Relaxed structures: Sr2AgGeSi2

In Sr2AgGeSi2, one Si atom in 8 was replaced by C, Al or Ga. All runs used one cell of 24 atoms, in which the atoms and the lattice relaxed.

Sr2AgGeSi2 (Fmmm), relaxed in r2SCAN:
{"group": "Fmmm", "cell": {"a": 8.538, "b": 9.283, "c": 14.744}, "sites": [["Ag", "8i", 0, 0, 0.3378], ["Ge", "8i", 0, 0, 0.1623], ["Si", "16n", 0.2459, 0, 0.0797], ["Sr", "8f", 0.25, 0.25, 0.25], ["Sr", "8h", 0, 0.2462, 0]]}

Sr2AgGeSi2 (Fmmm), relaxed in PBEsol:
{"group": "Fmmm", "cell": {"a": 8.481, "b": 9.13, "c": 14.638}, "sites": [["Ag", "8i", 0, 0, 0.3372], ["Ge", "8i", 0, 0, 0.1627], ["Si", "16n", 0.2472, 0, 0.0801], ["Sr", "8f", 0.25, 0.25, 0.25], ["Sr", "8h", 0, 0.246, 0]]}

Sr2AgGeSi2 (Fmmm), relaxed in HSE06:
{"group": "Fmmm", "cell": {"a": 8.549, "b": 9.296, "c": 14.762}, "sites": [["Ag", "8i", 0, 0, 0.3375], ["Ge", "8i", 0, 0, 0.1619], ["Si", "16n", 0.2453, 0, 0.0794], ["Sr", "8f", 0.25, 0.25, 0.25], ["Sr", "8h", 0, 0.2454, 0]]}

Sr2AgGeSi2 (Fmmm), relaxed in HISS:
{"group": "Fmmm", "cell": {"a": 8.526, "b": 9.294, "c": 14.723}, "sites": [["Ag", "8i", 0, 0, 0.3374], ["Ge", "8i", 0, 0, 0.1613], ["Si", "16n", 0.2445, 0, 0.0792], ["Sr", "8f", 0.25, 0.25, 0.25], ["Sr", "8h", 0, 0.2457, 0]]}

C substituting for Si in Sr2AgGeSi2 (Fmmm), 1 in 8, relaxed in r2SCAN:
24
Lattice="8.4213 0 0.0173 -0.015 4.6509 -7.2481 0.015 4.6509 7.2481" pbc="T T T"
C 1.894 4.651 -6.208
Si 6.349 4.651 -6.063
Ag 3.952 4.651 -5.066
Ge 0.214 4.651 -5.024
Sr 6.318 2.339 -3.628
Sr 6.318 6.963 -3.628
Ag 0.037 4.651 -2.423
Ge 4.196 4.651 -2.421
Si 2.15 4.651 -1.154
Si 6.3 4.651 -1.199
Sr 0.006 2.293 0.02
Sr 4.234 2.384 0.008
Sr 4.234 6.918 0.008
Sr 0.006 7.008 0.02
Si 2.148 4.651 1.173
Si 6.308 4.651 1.168
Ag 0.019 4.651 2.401
Ge 4.216 4.651 2.401
Sr 2.12 2.338 3.647
Sr 2.12 6.964 3.647
Ge 0.068 4.651 4.98
Ag 4.152 4.651 4.991
Si 6.354 4.651 6.096
Si 2.077 4.651 6.409

C substituting for Si in Sr2AgGeSi2 (Fmmm), 1 in 8, relaxed in PBEsol:
24
Lattice="8.3547 0 0.015 -0.0129 4.5844 -7.1907 0.0129 4.5844 7.1907" pbc="T T T"
C 1.898 4.584 -6.142
Si 6.284 4.584 -6.004
Ge 0.215 4.584 -4.977
Ag 3.901 4.584 -5.032
Sr 6.267 2.306 -3.602
Sr 6.267 6.863 -3.602
Ag 0.038 4.584 -2.414
Ge 4.166 4.584 -2.422
Si 2.127 4.584 -1.153
Si 6.26 4.584 -1.199
Sr 0.008 2.262 0.02
Sr 4.201 2.355 0.006
Sr 4.201 6.813 0.006
Sr 0.008 6.907 0.02
Si 2.123 4.584 1.167
Si 6.268 4.584 1.161
Ag 0.02 4.584 2.393
Ge 4.184 4.584 2.389
Sr 2.103 2.307 3.618
Sr 2.103 6.862 3.618
Ge 0.068 4.584 4.939
Ag 4.116 4.584 4.942
Si 6.292 4.584 6.045
Si 2.075 4.584 6.358

C substituting for Si in Sr2AgGeSi2 (Fmmm), 1 in 8, relaxed in HSE06:
24
Lattice="8.4299 0 0.0157 -0.0135 4.6598 -7.2553 0.0135 4.6598 7.2553" pbc="T T T"
C 1.883 4.66 -6.212
Si 6.364 4.66 -6.072
Ag 3.94 4.66 -5.077
Ge 0.218 4.66 -5.036
Sr 6.325 2.344 -3.634
Sr 6.325 6.976 -3.634
Ag 0.04 4.66 -2.431
Ge 4.201 4.66 -2.421
Si 2.157 4.66 -1.152
Si 6.304 4.66 -1.2
Sr 0.001 2.293 0.02
Sr 4.247 2.398 0.002
Sr 4.247 6.921 0.002
Sr 0.001 7.027 0.02
Si 2.156 4.66 1.168
Si 6.313 4.66 1.165
Ag 0.023 4.66 2.409
Ge 4.22 4.66 2.395
Sr 2.12 2.345 3.653
Sr 2.12 6.975 3.653
Ge 0.073 4.66 4.996
Ag 4.154 4.66 4.992
Si 6.363 4.66 6.102
Si 2.074 4.66 6.432

C substituting for Si in Sr2AgGeSi2 (Fmmm), 1 in 8, relaxed in HISS:
24
Lattice="8.4069 0 0.0149 -0.0129 4.6561 -7.2356 0.0129 4.6561 7.2356" pbc="T T T"
C 1.869 4.656 -6.199
Si 6.357 4.656 -6.062
Ag 3.934 4.656 -5.059
Ge 0.218 4.656 -5.03
Sr 2.101 2.315 -3.595
Sr 6.308 2.341 -3.624
Sr 6.308 6.971 -3.624
Ag 0.04 4.656 -2.427
Ge 4.188 4.656 -2.405
Si 6.28 4.656 -1.195
Si 2.157 4.656 -1.146
Sr -0.001 2.293 0.02
Sr 4.236 2.392 0.003
Sr 4.236 6.92 0.003
Sr -0.001 7.02 0.02
Si 2.157 4.656 1.162
Si 6.288 4.656 1.16
Ag 0.024 4.656 2.404
Ge 4.208 4.656 2.381
Sr 2.114 2.341 3.64
Ge 0.074 4.656 4.99
Ag 4.142 4.656 4.977
Si 6.352 4.656 6.085
Si 2.059 4.656 6.42

Al substituting for Si in Sr2AgGeSi2 (Fmmm), 1 in 8, relaxed in r2SCAN:
24
Lattice="8.5935 0 0.0025 -0.0021 4.6193 -7.4357 0.0021 4.6193 7.4357" pbc="T T T"
Al 2.119 4.619 -6.233
Si 6.472 4.619 -6.242
Ag 4.316 4.619 -4.991
Ge 8.567 4.619 -5.01
Sr 2.151 2.297 -3.68
Sr 6.452 2.32 -3.719
Sr 2.151 6.941 -3.68
Sr 6.452 6.919 -3.719
Ge 4.302 4.619 -2.398
Ag 8.581 4.619 -2.406
Si 2.187 4.619 -1.177
Si 6.398 4.619 -1.158
Sr 4.315 2.33 -0.009
Sr 8.566 2.288 -0.019
Sr 4.315 6.909 -0.009
Sr 8.566 6.95 -0.019
Si 2.195 4.619 1.173
Si 6.399 4.619 1.182
Ge 4.303 4.619 2.405
Ag 8.591 4.619 2.399
Ag 4.315 4.619 5.003
Ge 8.587 4.619 4.992
Si 2.109 4.619 6.218
Si 6.488 4.619 6.261

Al substituting for Si in Sr2AgGeSi2 (Fmmm), 1 in 8, relaxed in PBEsol:
24
Lattice="8.5283 0 0.0019 -0.0016 4.5466 -7.3829 0.0016 4.5466 7.3829" pbc="T T T"
Al 2.115 4.547 -6.184
Si 6.415 4.547 -6.194
Ge 8.502 4.547 -4.964
Ag 4.293 4.547 -4.945
Sr 2.134 2.263 -3.656
Sr 6.403 2.282 -3.693
Sr 2.134 6.83 -3.656
Sr 6.403 6.811 -3.693
Ge 4.266 4.547 -2.388
Ag 8.515 4.547 -2.394
Si 2.157 4.547 -1.174
Si 6.36 4.547 -1.159
Sr 4.283 2.296 -0.01
Sr 8.5 2.251 -0.018
Sr 4.283 6.797 -0.01
Sr 8.5 6.842 -0.018
Si 2.166 4.547 1.173
Si 6.361 4.547 1.18
Ge 4.27 4.547 2.396
Ag 8.526 4.547 2.388
Ge 8.523 4.547 4.949
Ag 4.282 4.547 4.961
Si 2.102 4.547 6.164
Si 6.43 4.547 6.208

Al substituting for Si in Sr2AgGeSi2 (Fmmm), 1 in 8, relaxed in HSE06:
24
Lattice="8.616 0 0.0034 -0.0029 4.6155 -7.4503 0.0029 4.6155 7.4503" pbc="T T T"
Si 6.493 4.616 -6.259
Al 2.12 4.616 -6.249
Ag 4.329 4.616 -4.994
Ge 8.586 4.616 -5.029
Sr 2.156 2.297 -3.684
Sr 6.47 2.319 -3.725
Sr 2.156 6.934 -3.684
Sr 6.47 6.912 -3.725
Ge 4.314 4.616 -2.391
Ag 8.603 4.616 -2.414
Si 2.201 4.616 -1.174
Si 6.408 4.616 -1.153
Sr 4.325 2.329 -0.008
Sr 8.589 2.281 -0.02
Sr 4.325 6.902 -0.008
Sr 8.589 6.95 -0.02
Si 2.208 4.616 1.17
Si 6.408 4.616 1.18
Ge 4.315 4.616 2.4
Ag 8.614 4.616 2.408
Ag 4.327 4.616 5.008
Ge 8.609 4.616 5.01
Si 2.11 4.616 6.233
Si 6.512 4.616 6.28

Al substituting for Si in Sr2AgGeSi2 (Fmmm), 1 in 8, relaxed in HISS:
24
Lattice="8.5993 0 0.0042 -0.0036 4.6124 -7.4315 0.0036 4.6124 7.4315" pbc="T T T"
Al 2.107 4.612 -6.235
Si 6.487 4.612 -6.246
Ag 4.321 4.612 -4.978
Ge 8.566 4.612 -5.023
Sr 2.151 2.295 -3.673
Sr 6.458 2.318 -3.716
Sr 2.151 6.929 -3.673
Sr 6.458 6.906 -3.716
Ge 4.307 4.612 -2.376
Ag 8.586 4.612 -2.408
Si 2.206 4.612 -1.168
Si 6.386 4.612 -1.146
Sr 4.316 2.323 -0.008
Sr 8.573 2.283 -0.02
Sr 4.316 6.902 -0.008
Sr 8.573 6.941 -0.02
Si 2.212 4.612 1.165
Si 6.387 4.612 1.175
Ge 4.306 4.612 2.385
Ag 8.597 4.612 2.404
Ag 4.32 4.612 4.992
Ge 8.591 4.612 5.005
Si 2.099 4.612 6.218
Si 6.508 4.612 6.267

Ga substituting for Si in Sr2AgGeSi2 (Fmmm), 1 in 8, relaxed in r2SCAN:
24
Lattice="8.5838 0 0.0011 -0.001 4.6106 -7.4237 0.001 4.6106 7.4237" pbc="T T T"
Ga 2.12 4.611 -6.236
Si 6.474 4.611 -6.236
Ag 4.331 4.611 -4.978
Ge 8.567 4.611 -5.005
Sr 2.148 2.311 -3.697
Sr 6.445 2.312 -3.711
Sr 2.148 6.91 -3.697
Sr 6.445 6.909 -3.711
Ge 4.294 4.611 -2.39
Ag 8.57 4.611 -2.404
Si 2.182 4.611 -1.174
Si 6.389 4.611 -1.158
Sr 4.296 2.314 -0.002
Sr 8.566 2.277 -0.013
Sr 4.296 6.908 -0.002
Sr 8.566 6.944 -0.013
Si 2.188 4.611 1.173
Si 6.389 4.611 1.179
Ge 4.294 4.611 2.402
Ag 8.579 4.611 2.397
Ag 4.301 4.611 4.996
Ge 8.582 4.611 4.986
Si 2.107 4.611 6.217
Si 6.479 4.611 6.247

Ga substituting for Si in Sr2AgGeSi2 (Fmmm), 1 in 8, relaxed in PBEsol:
24
Lattice="8.519 0 0.0015 -0.0013 4.5396 -7.3711 0.0013 4.5396 7.3711" pbc="T T T"
Ga 2.112 4.54 -6.188
Si 6.417 4.54 -6.187
Ge 8.503 4.54 -4.96
Ag 4.3 4.54 -4.935
Sr 2.132 2.276 -3.671
Sr 6.395 2.276 -3.685
Sr 2.132 6.803 -3.671
Sr 6.395 6.803 -3.685
Ge 4.26 4.54 -2.381
Ag 8.506 4.54 -2.392
Si 2.153 4.54 -1.171
Si 6.352 4.54 -1.158
Sr 8.499 2.243 -0.013
Sr 4.265 2.282 -0.002
Sr 4.265 6.797 -0.002
Sr 8.499 6.836 -0.013
Si 2.16 4.54 1.172
Si 6.352 4.54 1.178
Ge 4.262 4.54 2.394
Ag 8.515 4.54 2.387
Ge 8.518 4.54 4.944
Ag 4.27 4.54 4.956
Si 2.1 4.54 6.164
Si 6.422 4.54 6.196

Ga substituting for Si in Sr2AgGeSi2 (Fmmm), 1 in 8, relaxed in HSE06:
24
Lattice="8.608 0 0.002 -0.0017 4.6092 -7.4413 0.0017 4.6092 7.4413" pbc="T T T"
Ga 2.122 4.609 -6.252
Si 6.495 4.609 -6.256
Ag 4.344 4.609 -4.983
Ge 8.586 4.609 -5.025
Sr 2.153 2.309 -3.698
Sr 6.465 2.312 -3.719
Sr 2.153 6.909 -3.698
Sr 6.465 6.906 -3.719
Ge 4.307 4.609 -2.385
Ag 8.594 4.609 -2.412
Si 2.196 4.609 -1.171
Si 6.4 4.609 -1.154
Sr 4.309 2.316 -0.003
Sr 8.587 2.274 -0.016
Sr 4.309 6.902 -0.003
Sr 8.587 6.945 -0.016
Si 2.202 4.609 1.17
Si 6.4 4.609 1.177
Ge 4.307 4.609 2.397
Ag 8.604 4.609 2.407
Ag 4.316 4.609 5.002
Ge 8.605 4.609 5.005
Si 2.109 4.609 6.232
Si 6.504 4.609 6.268

Ga substituting for Si in Sr2AgGeSi2 (Fmmm), 1 in 8, relaxed in HISS:
24
Lattice="8.5891 0 0.0022 -0.0019 4.6058 -7.4209 0.0019 4.6058 7.4209" pbc="T T T"
Ga 2.109 4.606 -6.238
Si 6.489 4.606 -6.242
Ag 4.332 4.606 -4.969
Ge 8.567 4.606 -5.02
Sr 2.148 2.308 -3.687
Sr 6.451 2.312 -3.709
Sr 2.148 6.904 -3.687
Sr 6.451 6.9 -3.709
Ge 4.299 4.606 -2.371
Ag 8.575 4.606 -2.407
Si 2.2 4.606 -1.166
Si 6.377 4.606 -1.147
Sr 4.298 2.31 -0.003
Sr 8.57 2.276 -0.016
Sr 4.298 6.902 -0.003
Sr 8.57 6.936 -0.016
Si 2.205 4.606 1.165
Si 6.377 4.606 1.172
Ge 4.297 4.606 2.382
Ag 8.585 4.606 2.403
Ag 4.306 4.606 4.985
Ge 8.585 4.606 5.001
Si 2.097 4.606 6.219
Si 6.498 4.606 6.254
